Relaxed structures: BaCu4O4

In BaCu4O4, one Ba atom in 4 was replaced by Rb, Sr or La. All runs used one cell of 36 atoms, in which the atoms and the lattice relaxed.

BaCu4O4 (P4/nbm), spin-polarized, relaxed in r2SCAN:
{"group": "P4/nbm", "origin": 2, "cell": {"a": 6.408, "c": 6.492}, "sites": [["Ba", "2a", 0.25, 0.25, 0], ["Cu", "4f", 0, 0, 0.5], ["Cu", "4h", 0.25, 0.75, 0.2885], ["O", "8m", 0.054, 0.554, 0.2348]]}

BaCu4O4 (P4/nbm), spin-polarized, relaxed in PBEsol:
{"group": "P4/nbm", "origin": 2, "cell": {"a": 6.371, "c": 6.412}, "sites": [["Ba", "2a", 0.25, 0.25, 0], ["Cu", "4f", 0, 0, 0.5], ["Cu", "4h", 0.25, 0.75, 0.2874], ["O", "8m", 0.0533, 0.5533, 0.2316]]}

Rb substituting for Ba in BaCu4O4 (P4/nbm), 1 in 4, spin-polarized, relaxed in r2SCAN:
{"group": "I422", "cell": {"a": 9.2, "c": 12.95}, "sites": [["Ba", "2b", 0, 0, 0.5], ["Ba", "4c", 0, 0.5, 0], ["Cu", "16k", 0.0035, 0.257, 0.2559], ["Cu", "16k", 0.2455, 0.2538, 0.6399], ["O", "16k", 0.0535, 0.2647, 0.8748], ["O", "16k", 0.0619, 0.2482, 0.3867], ["Rb", "2a", 0, 0, 0]]}

Rb substituting for Ba in BaCu4O4 (P4/nbm), 1 in 4, spin-polarized, relaxed in PBEsol:
{"group": "I422", "cell": {"a": 9.088, "c": 12.908}, "sites": [["Ba", "2b", 0, 0, 0.5], ["Ba", "4c", 0, 0.5, 0], ["Cu", "16k", 0.0049, 0.2594, 0.2557], ["Cu", "16k", 0.2449, 0.251, 0.8577], ["O", "16k", 0.0503, 0.2641, 0.876], ["O", "16k", 0.0616, 0.2487, 0.3876], ["Rb", "2a", 0, 0, 0]]}

Sr substituting for Ba in BaCu4O4 (P4/nbm), 1 in 4, spin-polarized, relaxed in r2SCAN:
{"group": "I422", "cell": {"a": 8.944, "c": 12.954}, "sites": [["Ba", "2b", 0, 0, 0.5], ["Ba", "4c", 0, 0.5, 0], ["Cu", "16k", 0.0016, 0.24, 0.7521], ["Cu", "16k", 0.2417, 0.2489, 0.1417], ["O", "16k", 0.05, 0.2395, 0.8865], ["O", "16k", 0.0512, 0.2517, 0.3812], ["Sr", "2a", 0, 0, 0]]}

Sr substituting for Ba in BaCu4O4 (P4/nbm), 1 in 4, spin-polarized, relaxed in PBEsol:
{"group": "I422", "cell": {"a": 8.874, "c": 12.829}, "sites": [["Ba", "2b", 0, 0, 0.5], ["Ba", "4c", 0, 0.5, 0], ["Cu", "16k", 0.002, 0.2394, 0.752], ["Cu", "16k", 0.2447, 0.2501, 0.1416], ["O", "16k", 0.0488, 0.2511, 0.3827], ["O", "16k", 0.0502, 0.2402, 0.8877], ["Sr", "2a", 0, 0, 0]]}

La substituting for Ba in BaCu4O4 (P4/nbm), 1 in 4, spin-polarized, relaxed in r2SCAN:
{"group": "I422", "cell": {"a": 8.91, "c": 12.902}, "sites": [["Ba", "2b", 0, 0, 0.5], ["Ba", "4c", 0, 0.5, 0], ["Cu", "16k", 0.0043, 0.237, 0.7564], ["Cu", "16k", 0.2449, 0.2532, 0.3603], ["La", "2a", 0, 0, 0], ["O", "16k", 0.0425, 0.2521, 0.3785], ["O", "16k", 0.0555, 0.2331, 0.8918]]}

La substituting for Ba in BaCu4O4 (P4/nbm), 1 in 4, spin-polarized, relaxed in PBEsol (doubtful):
{"group": "I422", "cell": {"a": 8.576, "c": 13.204}, "sites": [["Ba", "2b", 0, 0, 0.5], ["Ba", "4c", 0, 0.5, 0], ["Cu", "16k", 0.0005, 0.2378, 0.7625], ["Cu", "16k", 0.2362, 0.2394, 0.6389], ["La", "2a", 0, 0, 0], ["O", "16k", 0.024, 0.2474, 0.3738], ["O", "16k", 0.0528, 0.2381, 0.8946]]}
